Relaxed structures: Cu4Si

In Cu4Si, a fraction x of the Si atoms was replaced by Sn. Every composition used one cell of 10 atoms with 2 of these sites, and the atoms and the lattice relaxed.

Cu4Si (I4/m), relaxed in optB86b-vdW (VASP):
{"group": "I4/m", "cell": {"a": 5.67, "c": 3.672}, "sites": [["Cu", "8h", 0.1066, 0.6987, 0.5], ["Si", "2a", 0, 0, 0]]}

Cu4Si (I4/m), relaxed in optPBE-vdW (VASP):
{"group": "I4/m", "cell": {"a": 5.739, "c": 3.725}, "sites": [["Cu", "8h", 0.1074, 0.6985, 0.5], ["Si", "2a", 0, 0, 0]]}

Cu4Si (I4/m), relaxed in HSE06 (our DFT code):
{"group": "I4/m", "cell": {"a": 5.682, "c": 3.706}, "sites": [["Cu", "8h", 0.1095, 0.6991, 0.5], ["Si", "2a", 0, 0, 0]]}

Cu8SnSi (P4/m), relaxed in PBEsol (our DFT code):
{"group": "P4/m", "cell": {"a": 5.77, "c": 3.717}, "sites": [["Cu", "4j", 0.204, 0.5911, 0], ["Cu", "4k", 0.1174, 0.3149, 0.5], ["Si", "1d", 0.5, 0.5, 0.5], ["Sn", "1a", 0, 0, 0]]}

Cu8SnSi (P4/m), relaxed in optB86b-vdW (VASP):
{"group": "P4/m", "cell": {"a": 5.826, "c": 3.759}, "sites": [["Cu", "4j", 0.2037, 0.5907, 0], ["Cu", "4k", 0.1175, 0.3151, 0.5], ["Si", "1d", 0.5, 0.5, 0.5], ["Sn", "1a", 0, 0, 0]]}

Cu8SnSi (P4/m), relaxed in optPBE-vdW (VASP):
{"group": "P4/m", "cell": {"a": 5.904, "c": 3.813}, "sites": [["Cu", "4j", 0.2036, 0.5907, 0], ["Cu", "4k", 0.1189, 0.316, 0.5], ["Si", "1d", 0.5, 0.5, 0.5], ["Sn", "1a", 0, 0, 0]]}

Cu8SnSi (P4/m), relaxed in r2SCAN+SOC (our DFT code):
{"group": "P4/m", "cell": {"a": 5.79, "c": 3.734}, "sites": [["Cu", "4j", 0.2044, 0.5911, 0], ["Cu", "4k", 0.1186, 0.3151, 0.5], ["Si", "1d", 0.5, 0.5, 0.5], ["Sn", "1a", 0, 0, 0]]}

Cu8SnSi (P4/m), relaxed in HSE06 (our DFT code):
{"group": "P4/m", "cell": {"a": 5.85, "c": 3.783}, "sites": [["Cu", "4j", 0.2044, 0.593, 0], ["Cu", "4k", 0.1211, 0.3136, 0.5], ["Si", "1d", 0.5, 0.5, 0.5], ["Sn", "1a", 0, 0, 0]]}

Cu4Sn (I4/m), relaxed in r2SCAN (our DFT code):
{"group": "I4/m", "cell": {"a": 5.934, "c": 3.825}, "sites": [["Cu", "8h", 0.0942, 0.6909, 0.5], ["Sn", "2a", 0, 0, 0]]}

Cu4Sn (I4/m), relaxed in PBEsol (our DFT code):
{"group": "I4/m", "cell": {"a": 5.906, "c": 3.806}, "sites": [["Cu", "8h", 0.094, 0.6911, 0.5], ["Sn", "2a", 0, 0, 0]]}

Cu4Sn (I4/m), relaxed in optB86b-vdW (VASP):
{"group": "I4/m", "cell": {"a": 5.962, "c": 3.853}, "sites": [["Cu", "8h", 0.0935, 0.691, 0.5], ["Sn", "2a", 0, 0, 0]]}

Cu4Sn (I4/m), relaxed in optPBE-vdW (VASP):
{"group": "I4/m", "cell": {"a": 6.054, "c": 3.901}, "sites": [["Cu", "8h", 0.0935, 0.6902, 0.5], ["Sn", "2a", 0, 0, 0]]}

Cu4Sn (I4/m), relaxed in r2SCAN+SOC (our DFT code):
{"group": "I4/m", "cell": {"a": 5.931, "c": 3.827}, "sites": [["Cu", "8h", 0.0941, 0.691, 0.5], ["Sn", "2a", 0, 0, 0]]}

Cu4Sn (I4/m), relaxed in HSE06 (our DFT code):
{"group": "I4/m", "cell": {"a": 6.001, "c": 3.862}, "sites": [["Cu", "8h", 0.0969, 0.692, 0.5], ["Sn", "2a", 0, 0, 0]]}
